Relaxed structures: NbW3

In NbW3 at 8 GPa, every W atom was replaced by Mo or Ta. Each began in the structure of NbW3, and the atoms and the lattice relaxed at 8 GPa within its symmetry.

NbW3 (Immm), at 8 GPa, relaxed in AM05 (VASP):
{"group": "Immm", "cell": {"a": 3.138, "b": 4.446, "c": 8.893}, "sites": [["Nb", "2a", 0, 0, 0], ["W", "2c", 0, 0, 0.5], ["W", "4j", 0, 0.5, 0.2474]]}

NbW3 (Immm), at 8 GPa, relaxed in MS-B86bl (VASP):
{"group": "Immm", "cell": {"a": 3.156, "b": 4.469, "c": 8.942}, "sites": [["Nb", "2a", 0, 0, 0], ["W", "2c", 0, 0, 0.5], ["W", "4j", 0, 0.5, 0.2478]]}

NbW3 (Immm), at 8 GPa, relaxed in BLYP (SIESTA):
{"group": "Immm", "cell": {"a": 3.214, "b": 4.55, "c": 9.108}, "sites": [["Nb", "2a", 0, 0, 0], ["W", "2c", 0, 0, 0.5], ["W", "4j", 0, 0.5, 0.2476]]}

NbMo3 (Immm), at 8 GPa, relaxed in r2SCAN (our DFT code):
{"group": "Immm", "cell": {"a": 3.151, "b": 4.457, "c": 8.926}, "sites": [["Mo", "2c", 0, 0, 0.5], ["Mo", "4j", 0, 0.5, 0.2472], ["Nb", "2a", 0, 0, 0]]}

NbMo3 (Immm), at 8 GPa, relaxed in PBEsol (our DFT code):
{"group": "Immm", "cell": {"a": 3.13, "b": 4.427, "c": 8.861}, "sites": [["Mo", "2c", 0, 0, 0.5], ["Mo", "4j", 0, 0.5, 0.2475], ["Nb", "2a", 0, 0, 0]]}

NbMo3 (Immm), at 8 GPa, relaxed in r2SCAN+SOC (our DFT code):
{"group": "Immm", "cell": {"a": 3.15, "b": 4.459, "c": 8.927}, "sites": [["Mo", "2c", 0, 0, 0.5], ["Mo", "4j", 0, 0.5, 0.2471], ["Nb", "2a", 0, 0, 0]]}

NbMo3 (Immm), at 8 GPa, relaxed in MS-B86bl (VASP):
{"group": "Immm", "cell": {"a": 3.146, "b": 4.45, "c": 8.911}, "sites": [["Mo", "2c", 0, 0, 0.5], ["Mo", "4j", 0, 0.5, 0.2473], ["Nb", "2a", 0, 0, 0]]}

NbMo3 (Immm), at 8 GPa, relaxed in HSE06 (our DFT code):
{"group": "Immm", "cell": {"a": 3.134, "b": 4.429, "c": 8.912}, "sites": [["Mo", "2c", 0, 0, 0.5], ["Mo", "4j", 0, 0.5, 0.2468], ["Nb", "2a", 0, 0, 0]]}

NbMo3 (Immm), at 8 GPa, relaxed in BLYP (SIESTA):
{"group": "Immm", "cell": {"a": 3.202, "b": 4.527, "c": 9.064}, "sites": [["Mo", "2c", 0, 0, 0.5], ["Mo", "4j", 0, 0.5, 0.2474], ["Nb", "2a", 0, 0, 0]]}

NbTa3 (Immm), at 8 GPa, relaxed in r2SCAN (our DFT code):
{"group": "Immm", "cell": {"a": 3.264, "b": 4.62, "c": 9.206}, "sites": [["Nb", "2a", 0, 0, 0], ["Ta", "2c", 0, 0, 0.5], ["Ta", "4j", 0, 0.5, 0.2546]]}

NbTa3 (Immm), at 8 GPa, relaxed in PBEsol (our DFT code):
{"group": "Immm", "cell": {"a": 3.239, "b": 4.585, "c": 9.147}, "sites": [["Nb", "2a", 0, 0, 0], ["Ta", "2c", 0, 0, 0.5], ["Ta", "4j", 0, 0.5, 0.2539]]}

NbTa3 (Immm), at 8 GPa, relaxed in AM05 (VASP):
{"group": "Immm", "cell": {"a": 3.239, "b": 4.585, "c": 9.148}, "sites": [["Nb", "2a", 0, 0, 0], ["Ta", "2c", 0, 0, 0.5], ["Ta", "4j", 0, 0.5, 0.2535]]}

NbTa3 (Immm), at 8 GPa, relaxed in r2SCAN+SOC (our DFT code):
{"group": "Immm", "cell": {"a": 3.262, "b": 4.625, "c": 9.196}, "sites": [["Nb", "2a", 0, 0, 0], ["Ta", "2c", 0, 0, 0.5], ["Ta", "4j", 0, 0.5, 0.2552]]}

NbTa3 (Immm), at 8 GPa, relaxed in MS-B86bl (VASP):
{"group": "Immm", "cell": {"a": 3.246, "b": 4.597, "c": 9.176}, "sites": [["Nb", "2a", 0, 0, 0], ["Ta", "2c", 0, 0, 0.5], ["Ta", "4j", 0, 0.5, 0.2535]]}

NbTa3 (Immm), at 8 GPa, relaxed in HSE06 (our DFT code):
{"group": "Immm", "cell": {"a": 3.263, "b": 4.631, "c": 9.198}, "sites": [["Nb", "2a", 0, 0, 0], ["Ta", "2c", 0, 0, 0.5], ["Ta", "4j", 0, 0.5, 0.2567]]}

NbTa3 (Immm), at 8 GPa, relaxed in BLYP (SIESTA):
{"group": "Immm", "cell": {"a": 3.305, "b": 4.683, "c": 9.332}, "sites": [["Nb", "2a", 0, 0, 0], ["Ta", "2c", 0, 0, 0.5], ["Ta", "4j", 0, 0.5, 0.2533]]}
